Relaxed structures: InTe

Films of InTe with (001) faces were cut to different thicknesses. Each has the bulk's composition, and bare surfaces. The in-plane lattice was held at the bulk's, and all atoms relaxed.

The (001) surface of InTe (Fm-3m), 9.2 Å film, relaxed in PBEsol (GPAW):
6
Lattice="4.3411 0 0 0 4.3411 0 0 0 19.1595" pbc="T T F"
Te 0 0 6.331
In 2.171 2.171 6.56
In 0 0 9.58
Te 2.171 2.171 9.58
In 2.171 2.171 12.6
Te 0 0 12.829

The (001) surface of InTe (Fm-3m), 12.3 Å film, relaxed in PBEsol (GPAW):
8
Lattice="4.3411 0 0 0 4.3411 0 0 0 22.2393" pbc="T T F"
Te 0 0 6.212
In 2.171 2.171 6.589
In 0 0 9.254
Te 2.171 2.171 9.562
Te 0 0 12.677
In 2.171 2.171 12.986
In 0 0 15.65
Te 2.171 2.171 16.028

The (001) surface of InTe (Fm-3m), 15.4 Å film, relaxed in PBEsol (GPAW):
10
Lattice="4.3411 0 0 0 4.3411 0 0 0 25.319" pbc="T T F"
Te 0 0 6.214
In 2.171 2.171 6.52
In 0 0 9.369
Te 2.171 2.171 9.498
Te 0 0 12.66
In 2.171 2.171 12.66
Te 2.171 2.171 15.821
In 0 0 15.95
In 2.171 2.171 18.799
Te 0 0 19.105

The (001) surface of InTe (Fm-3m), 18.5 Å film, relaxed in PBEsol (GPAW):
12
Lattice="4.3411 0 0 0 4.3411 0 0 0 28.3988" pbc="T T F"
Te 0 0 6.165
In 2.171 2.171 6.497
In 0 0 9.241
Te 2.171 2.171 9.478
Te 0 0 12.57
In 2.171 2.171 12.763
In 0 0 15.636
Te 2.171 2.171 15.829
Te 0 0 18.92
In 2.171 2.171 19.158
In 0 0 21.901
Te 2.171 2.171 22.234
